Relaxed structures: CVMo

In CVMo, every V atom was replaced by Sc, Cr or Ta. Each began in the structure of CVMo, and the atoms and the lattice relaxed within its symmetry.

CVMo (P3m1), relaxed in r2SCAN (VASP):
{"group": "P3m1", "cell": {"a": 2.974, "c": 13.737}, "sites": [["C", "1a", 0, 0, 0.3375], ["C", "1a", 0, 0, 0.6699], ["C", "1a", 0, 0, 0.9886], ["Mo", "1b", "1/3", "2/3", 0.0797], ["Mo", "1b", "1/3", "2/3", 0.4249], ["Mo", "1c", "2/3", "1/3", 0.2488], ["V", "1b", "1/3", "2/3", 0.7498], ["V", "1c", "2/3", "1/3", 0.5889], ["V", "1c", "2/3", "1/3", 0.912]]}

CVMo (P3m1), relaxed in PBEsol (GPAW):
{"group": "P3m1", "cell": {"a": 2.959, "c": 13.654}, "sites": [["C", "1a", 0, 0, 0.3371], ["C", "1a", 0, 0, 0.6697], ["C", "1a", 0, 0, 0.9897], ["Mo", "1b", "1/3", "2/3", 0.0797], ["Mo", "1b", "1/3", "2/3", 0.4241], ["Mo", "1c", "2/3", "1/3", 0.2487], ["V", "1b", "1/3", "2/3", 0.7497], ["V", "1c", "2/3", "1/3", 0.5889], ["V", "1c", "2/3", "1/3", 0.9125]]}

CScMo (P3m1), relaxed in PBEsol (GPAW):
{"group": "P3m1", "cell": {"a": 3.128, "c": 15.176}, "sites": [["C", "1a", 0, 0, 0.0279], ["C", "1a", 0, 0, 0.3261], ["C", "1a", 0, 0, 0.655], ["Mo", "1b", "1/3", "2/3", 0.1018], ["Mo", "1b", "1/3", "2/3", 0.3965], ["Mo", "1c", "2/3", "1/3", 0.2507], ["Sc", "1b", "1/3", "2/3", 0.7336], ["Sc", "1c", "2/3", "1/3", 0.5658], ["Sc", "1c", "2/3", "1/3", 0.9425]]}

CCrMo (P3m1), relaxed in r2SCAN (VASP):
{"group": "P3m1", "cell": {"a": 2.948, "c": 13.365}, "sites": [["C", "1a", 0, 0, 0.3401], ["C", "1a", 0, 0, 0.6737], ["C", "1a", 0, 0, 0.9797], ["Cr", "1b", "1/3", "2/3", 0.7494], ["Cr", "1c", "2/3", "1/3", 0.5967], ["Cr", "1c", "2/3", "1/3", 0.9069], ["Mo", "1b", "1/3", "2/3", 0.0736], ["Mo", "1b", "1/3", "2/3", 0.4313], ["Mo", "1c", "2/3", "1/3", 0.2486]]}

CCrMo (P3m1), relaxed in PBEsol (GPAW):
{"group": "P3m1", "cell": {"a": 2.927, "c": 13.296}, "sites": [["C", "1a", 0, 0, 0.3399], ["C", "1a", 0, 0, 0.6735], ["C", "1a", 0, 0, 0.9801], ["Cr", "1b", "1/3", "2/3", 0.7495], ["Cr", "1c", "2/3", "1/3", 0.5966], ["Cr", "1c", "2/3", "1/3", 0.9072], ["Mo", "1b", "1/3", "2/3", 0.0738], ["Mo", "1b", "1/3", "2/3", 0.4312], ["Mo", "1c", "2/3", "1/3", 0.2483]]}
